Relaxed structures: Ti3Ni2Cu

In Ti3Ni2Cu, every Ni atom was replaced by Al, Mo, Rh or Ir. Each began in the structure of Ti3Ni2Cu, and the atoms and the lattice relaxed within its symmetry.

Ti3Al2Cu (P-3m1), unstable to distortion according to a learned potential, relaxed in PBEsol (GPAW):
{"group": "P-3m1", "cell": {"a": 4.413, "c": 5.412}, "sites": [["Al", "2d", "1/3", "2/3", 0.6655], ["Cu", "1a", 0, 0, 0], ["Ti", "1b", 0, 0, 0.5], ["Ti", "2d", "1/3", "2/3", 0.1588]]}

Ti3Mo2Cu (P-3m1), relaxed in PBEsol (GPAW):
{"group": "P-3m1", "cell": {"a": 4.366, "c": 5.368}, "sites": [["Cu", "1a", 0, 0, 0], ["Mo", "2d", "1/3", "2/3", 0.6795], ["Ti", "1b", 0, 0, 0.5], ["Ti", "2d", "1/3", "2/3", 0.1777]]}

Ti3Rh2Cu (P-3m1), unstable to distortion according to a learned potential, relaxed in PBEsol (GPAW):
{"group": "P-3m1", "cell": {"a": 4.32, "c": 5.339}, "sites": [["Cu", "1a", 0, 0, 0], ["Rh", "2d", "1/3", "2/3", 0.6738], ["Ti", "1b", 0, 0, 0.5], ["Ti", "2d", "1/3", "2/3", 0.1676]]}

Ti3Ir2Cu (P-3m1), unstable to distortion according to a learned potential, relaxed in PBEsol (GPAW):
{"group": "P-3m1", "cell": {"a": 4.328, "c": 5.328}, "sites": [["Cu", "1a", 0, 0, 0], ["Ir", "2d", "1/3", "2/3", 0.6701], ["Ti", "1b", 0, 0, 0.5], ["Ti", "2d", "1/3", "2/3", 0.1634]]}

Ti3Mo2Cu (P-3m1), held on the lattice of Ti3Ni2Cu, relaxed in r2SCAN (VASP):
{"group": "P-3m1", "cell": {"a": 4.207, "c": 5.37}, "sites": [["Cu", "1a", 0, 0, 0], ["Mo", "2d", "1/3", "2/3", 0.6838], ["Ti", "1b", 0, 0, 0.5], ["Ti", "2d", "1/3", "2/3", 0.1769]]}

Ti3Mo2Cu (P-3m1), held on the lattice of Ti3Ni2Cu, relaxed in PBEsol (GPAW):
{"group": "P-3m1", "cell": {"a": 4.192, "c": 5.284}, "sites": [["Cu", "1a", 0, 0, 0], ["Mo", "2d", "1/3", "2/3", 0.682], ["Ti", "1b", 0, 0, 0.5], ["Ti", "2d", "1/3", "2/3", 0.1754]]}
